Relaxed structures: InSb

Superlattices of InSb and GaSb were built with (0001) interfaces. Each has n planes of In and then n of Ga, and n was varied. Each stands free: its atoms and lattice relaxed, so the two kinds of layer share one in-plane lattice. The two pure crystals are given unstrained, in the same structure.

InGaSb2 (P3m1), 1 + 1 superlattice, relaxed in r2SCAN (VASP):
{"group": "P3m1", "cell": {"a": 4.474, "c": 7.398}, "sites": [["Ga", "1b", "1/3", "2/3", 0.5002], ["In", "1c", "2/3", "1/3", 0.003], ["Sb", "1b", "1/3", "2/3", 0.8609], ["Sb", "1c", "2/3", "1/3", 0.3868]]}

InGaSb2 (P3m1), 2 + 2 superlattice, relaxed in r2SCAN (VASP):
{"group": "P3m1", "cell": {"a": 4.474, "c": 14.802}, "sites": [["Ga", "1b", "1/3", "2/3", 0.2561], ["Ga", "1c", "2/3", "1/3", 0.4943], ["In", "1b", "1/3", "2/3", 0.7455], ["In", "1c", "2/3", "1/3", 0.0074], ["Sb", "1b", "1/3", "2/3", 0.4372], ["Sb", "1b", "1/3", "2/3", 0.9365], ["Sb", "1c", "2/3", "1/3", 0.1993], ["Sb", "1c", "2/3", "1/3", 0.6746]]}

InGaSb2 (P3m1), 3 + 3 superlattice, relaxed in r2SCAN (VASP):
{"group": "P3m1", "cell": {"a": 4.474, "c": 22.198}, "sites": [["Ga", "1b", "1/3", "2/3", 0.1747], ["Ga", "1b", "1/3", "2/3", 0.4919], ["Ga", "1c", "2/3", "1/3", 0.3335], ["In", "1b", "1/3", "2/3", 0.8344], ["In", "1c", "2/3", "1/3", 0.0091], ["In", "1c", "2/3", "1/3", 0.6596], ["Sb", "1b", "1/3", "2/3", 0.2954], ["Sb", "1b", "1/3", "2/3", 0.6123], ["Sb", "1b", "1/3", "2/3", 0.9617], ["Sb", "1c", "2/3", "1/3", 0.137], ["Sb", "1c", "2/3", "1/3", 0.4542], ["Sb", "1c", "2/3", "1/3", 0.7871]]}

InGaSb2 (P3m1), 4 + 4 superlattice, relaxed in r2SCAN (VASP):
{"group": "P3m1", "cell": {"a": 4.477, "c": 29.589}, "sites": [["Ga", "1b", "1/3", "2/3", 0.1341], ["Ga", "1b", "1/3", "2/3", 0.3719], ["Ga", "1c", "2/3", "1/3", 0.2531], ["Ga", "1c", "2/3", "1/3", 0.4908], ["In", "1b", "1/3", "2/3", 0.6166], ["In", "1b", "1/3", "2/3", 0.8789], ["In", "1c", "2/3", "1/3", 0.01], ["In", "1c", "2/3", "1/3", 0.7478], ["Sb", "1b", "1/3", "2/3", 0.2247], ["Sb", "1b", "1/3", "2/3", 0.4626], ["Sb", "1b", "1/3", "2/3", 0.7123], ["Sb", "1b", "1/3", "2/3", 0.9743], ["Sb", "1c", "2/3", "1/3", 0.1058], ["Sb", "1c", "2/3", "1/3", 0.3436], ["Sb", "1c", "2/3", "1/3", 0.5812], ["Sb", "1c", "2/3", "1/3", 0.8433]]}
